Computed properties of AuMn2NiO4 (Pmmm)

AuMn2NiO4 was built from AuMn2FeO4 (Pmmm; itself made from MnNiO2 by substitution) by replacing Fe by Ti, then replacing Ti by Ni.

How was it computed?
LDA: plane-wave DFT (VASP), gave the structure
MACE-MPA-0: machine-learned potential, relaxed for itself

Computing times, on virtual CPUs of a shared server
Method | k-points | One run
LDA (VASP) | 12×9×5 | 2.2 min on 12 CPUs
MACE-MPA-0 | n/a | under 1 s on 1 CPU
One run is the wall time to compute the 8-atom cell from scratch, at fixed geometry with those k-points, plus any analysis of its bands, orbitals and charges, which differs between methods.

A machine-learned potential finds that this structure, once disturbed, distorts and gains at least 101 meV per atom. The density of states is a broadened average over interpolated bands, and can be 20% or more from the value at the Fermi level itself. LDA often misses the gap of magnetic compounds like this one. The formation energy's elemental references include antiferromagnetic fcc Mn. The spins were started parallel, and another order may lie lower.

Where are the atoms?
The crystal is orthorhombic (Pmmm). Its primitive cell in POSCAR format:
AuMn2NiO4
1.0
2.916 0 0
0 4.1642 0
0 0 6.7084
O Mn Ni Au
4 2 1 1
Direct
0.5 0 0.1814
0 0.5 0
0.5 0 0.8186
0 0.5 0.5
0.5 0.5 0.236
0.5 0.5 0.764
0 0 0
0 0 0.5

What is known of its stability?
At 0 K, MACE-MPA-0 finds it unstable against strain.

What does the calculation predict?
Formation energy (eV/atom): LDA gives −0.833
Spin moment per atom (μB): LDA gives 1.09
Volume per atom (Å³): LDA gives 10.18, MACE-MPA-0 gives 11.64
Density of states at E_F (states/eV per atom): LDA gives 0.51

It has no band gap in LDA, and the states at the Fermi level are mainly Mn d and Ni d. In GPAW, LDA gives a formation energy of −0.754 eV/atom.